Relaxed structures: Rh3Pb2S2

In Rh3Pb2S2, one S atom in 8 was replaced by N, P or Cl. All runs used one cell of 28 atoms, in which the atoms and the lattice relaxed.

N substituting for S in Rh3Pb2S2 (R-3m), 1 in 8, relaxed in r2SCAN (VASP):
{"group": "R3m", "cell": {"a": 11.467, "c": 13.799}, "sites": [["N", "3a", 0, 0, 0.7267], ["Pb", "3a", 0, 0, 0.5457], ["Pb", "3a", 0, 0, 0.9973], ["Pb", "9b", 0.0039, 0.502, 0.9994], ["Pb", "9b", 0.1672, 0.3344, 0.8275], ["Rh", "9b", 0.083, 0.166, 0.1687], ["Rh", "9b", 0.1566, 0.0783, 0.8194], ["Rh", "18c", 0.0015, 0.2527, 0.5008], ["S", "3a", 0, 0, 0.2857], ["S", "9b", 0.1678, 0.3356, 0.0513], ["S", "9b", 0.1727, 0.3454, 0.6137]]}

N substituting for S in Rh3Pb2S2 (R-3m), 1 in 8, relaxed in PBEsol (VASP):
{"group": "R3m", "cell": {"a": 11.355, "c": 13.666}, "sites": [["N", "3a", 0, 0, 0.7275], ["Pb", "3a", 0, 0, 0.5473], ["Pb", "3a", 0, 0, 0.9971], ["Pb", "9b", 0.0045, 0.5022, 0.9992], ["Pb", "9b", 0.1672, 0.3344, 0.8284], ["Rh", "9b", 0.083, 0.166, 0.1672], ["Rh", "9b", 0.1577, 0.0789, 0.8207], ["Rh", "18c", 0.0012, 0.2516, 0.5006], ["S", "3a", 0, 0, 0.286], ["S", "9b", 0.1679, 0.3359, 0.0496], ["S", "9b", 0.1725, 0.3449, 0.6145]]}

P substituting for S in Rh3Pb2S2 (R-3m), 1 in 8, relaxed in r2SCAN (VASP):
{"group": "R3m", "cell": {"a": 11.477, "c": 13.998}, "sites": [["P", "3a", 0, 0, 0.7165], ["Pb", "3a", 0, 0, 0.5142], ["Pb", "3a", 0, 0, 0.9977], ["Pb", "9b", 0.0006, 0.5003, 0.4983], ["Pb", "9b", 0.1674, 0.3347, 0.3331], ["Rh", "9b", 0.0831, 0.1662, 0.1672], ["Rh", "9b", 0.1654, 0.0827, 0.8291], ["Rh", "18c", 0.0006, 0.2517, 0.4999], ["S", "3a", 0, 0, 0.2823], ["S", "9b", 0.1668, 0.3335, 0.6171], ["S", "9b", 0.1671, 0.3343, 0.0518]]}

P substituting for S in Rh3Pb2S2 (R-3m), 1 in 8, relaxed in PBEsol (VASP):
{"group": "R3m", "cell": {"a": 11.371, "c": 13.824}, "sites": [["P", "3a", 0, 0, 0.7155], ["Pb", "3a", 0, 0, 0.5122], ["Pb", "3a", 0, 0, 0.9982], ["Pb", "9b", 0.0007, 0.5003, 0.4991], ["Pb", "9b", 0.1678, 0.3356, 0.3329], ["Rh", "9b", 0.0831, 0.1662, 0.1667], ["Rh", "9b", 0.166, 0.083, 0.831], ["Rh", "18c", 0.0005, 0.2511, 0.4995], ["S", "3a", 0, 0, 0.2834], ["S", "9b", 0.0012, 0.5006, 0.2847], ["S", "9b", 0.167, 0.3341, 0.0501]]}

Cl substituting for S in Rh3Pb2S2 (R-3m), 1 in 8, relaxed in r2SCAN (VASP):
{"group": "R3m", "cell": {"a": 11.54, "c": 13.998}, "sites": [["Cl", "3a", 0, 0, 0.711], ["Pb", "3a", 0, 0, 0.0008], ["Pb", "3a", 0, 0, 0.4867], ["Pb", "9b", 0.0006, 0.5003, 0.5014], ["Pb", "9b", 0.0032, 0.5016, 0], ["Rh", "9b", 0.0838, 0.1677, 0.166], ["Rh", "9b", 0.1695, 0.0847, 0.8398], ["Rh", "18c", 0.0854, 0.4177, 0.167], ["S", "3a", 0, 0, 0.2808], ["S", "9b", 0.0004, 0.5002, 0.7178], ["S", "9b", 0.0026, 0.5013, 0.2813]]}

Cl substituting for S in Rh3Pb2S2 (R-3m), 1 in 8, relaxed in PBEsol (VASP):
{"group": "R3m", "cell": {"a": 11.425, "c": 13.83}, "sites": [["Cl", "3a", 0, 0, 0.7109], ["Pb", "3a", 0, 0, 0.0008], ["Pb", "3a", 0, 0, 0.4871], ["Pb", "9b", 0.0003, 0.5002, 0.501], ["Pb", "9b", 0.0031, 0.5015, 0.0003], ["Rh", "9b", 0.0838, 0.1675, 0.166], ["Rh", "9b", 0.1687, 0.0844, 0.8385], ["Rh", "18c", 0.0849, 0.4174, 0.1673], ["S", "3a", 0, 0, 0.2818], ["S", "9b", 0.0001, 0.5001, 0.7168], ["S", "9b", 0.0013, 0.5007, 0.2826]]}
